Magnetic moments of ScNiGe (Pnma)

The starting structure is Materials Project mp-7066.

Method
VASP relaxed the atoms and the lattice in PBE, with PBE PAW potentials (Sc_sv, Ni_pv, Ge_d), a 520 eV cutoff, Gaussian smearing of 0.1 eV and 4×7×4 k-points along the computed cell's own vectors. The spins are collinear and spin–orbit coupling is left out, so no moment has an orbital part. An atom's moment is the part within a sphere round it, so the atoms' moments needn't add up to the cell's.

Computing times, on virtual CPUs of a shared Intel Xeon server
Method | k-points | Work | Runs | Total CPU time
PBE (VASP) | 4×7×4 | 1 cell of 12 atoms, relaxed | 6 | 7 h
A total includes any relaxation, mostly from another method's geometry, and further runs for band edges, spin states, other properties or references, whose cells and meshes can differ.

The PBE formation energy is against the pure elements, each relaxed by the same method, and has no fitted corrections. In a test on known compounds, such values lay typically 0.05 eV per atom from measured enthalpies, and over 0.18 in one case of ten. It doesn't show whether the crystal is stable against other compounds.

Structure
The crystal is orthorhombic, Pnma (No. 62), with a = 6.478 Å, b = 4.098 Å, c = 7.082 Å. These and the sites are of the conventional cell, and the computed one has 12 atoms.

Element | Site | Position | Spin moment in PBE (μB)
Sc | 4c | 0.0055, 3/4, 0.2073 | 0.00
Ni | 4c | 0.1897, 1/4, 0.4204 | 0.00
Ge | 4c | 0.2957, 1/4, 0.0921 | 0.00

Results
Net spin moment of the 12-atom cell: PBE gives 0.00 μB
Formation energy: PBE gives −0.815 eV/atom
Volume: PBE gives 15.66 Å³ per atom

In PBE the state given has no atom with a moment of 0.1 μB or more, and no gap or one of under 0.1 eV. Its spins started with sizes of 1.5 μB on Ni. The crystal was first relaxed from a start with parallel spins, and two other patterns of signs were then tried at that geometry. Both ended with much the same moments as the first. An order that wasn't tried may lie lower. The relaxation kept the symmetry of the atoms and their starting spins. Any distortions of under 0.02 Å were then averaged out.

Experiment
The measured lattice constant b is 4.071 Å (quoted by Heying et al., 2015), while PBE gives 4.098 Å. The measured lattice constant a is 6.454 Å (quoted by Heying et al., 2015), while PBE gives 6.478 Å. The measured lattice constant c is 7.068 Å (quoted by Heying et al., 2015), while PBE gives 7.082 Å.